In2Ga3NSb4 (R3m)

The starting structure is that of GaSb (F-43m), with 2/5 of the Ga replaced by In and 1/5 of the Sb replaced by N in one ordered arrangement.

r2SCAN: meta-GGA DFT (VASP), gave the structure
PBEsol: plane-wave DFT (VASP), relaxed for itself
MACE-MPA-0: machine-learned potential, relaxed for itself
SOGGA: plane-wave DFT (VASP), relaxed for itself

Computing times, on virtual CPUs of a shared Intel Xeon server
Method | k-points | One run
r2SCAN (VASP) | 8×8×8 | 3.2 min on 12 CPUs
PBEsol (VASP) | 8×8×8 | 3 min on 6 CPUs
SOGGA (VASP) | 8×8×8 | 2.5 min on 6 CPUs
MACE-MPA-0 | n/a | under 1 s on 1 CPU
One run is the wall time to compute the 10-atom cell from scratch, at fixed geometry with those k-points, plus any analysis of its bands, orbitals and charges, which differs between methods.

A machine-learned potential finds that this structure, once disturbed, distorts and gains at least 159 meV per atom. SOGGA is a GGA for solids, which keeps the gradient expansion to second order. The density of states is a broadened average over interpolated bands, and can be 20% or more from the value at the Fermi level itself.

The crystal is trigonal (R3m). Its primitive cell in POSCAR format:
In2Ga3NSb4
1.0
4.2784 0 0
-2.1392 -3.7052 0
0 2.4701 -17.6051
N Ga In Sb
1 3 2 4
Direct
0.1537 0.3073 0.461
0.8124 0.6248 0.4372
0.19 0.38 0.57
0.5921 0.1842 0.7762
0.9963 0.9926 0.989
0.4057 0.8115 0.2172
0.3526 0.7053 0.0579
0.7616 0.5232 0.2847
0.5424 0.0847 0.6271
0.9432 0.8864 0.8296

Property | Method and value
Formation energy (eV/atom) | r2SCAN gives 0.067, PBEsol gives 0.155, MACE-MPA-0 gives 0.102, SOGGA gives 0.190
Volume per atom (Å³) | r2SCAN gives 27.91, PBEsol gives 27.45, MACE-MPA-0 gives 28.96, SOGGA gives 27.06
Density of states at E_F (states/eV per atom) | r2SCAN gives 0.18, PBEsol gives 0.22, SOGGA gives 0.22

It has no band gap in r2SCAN.

At 0 K, MACE-MPA-0 finds it unstable, with imaginary vibration at the zone centre (down to 34i cm⁻¹). In r2SCAN it is unstable against its elements.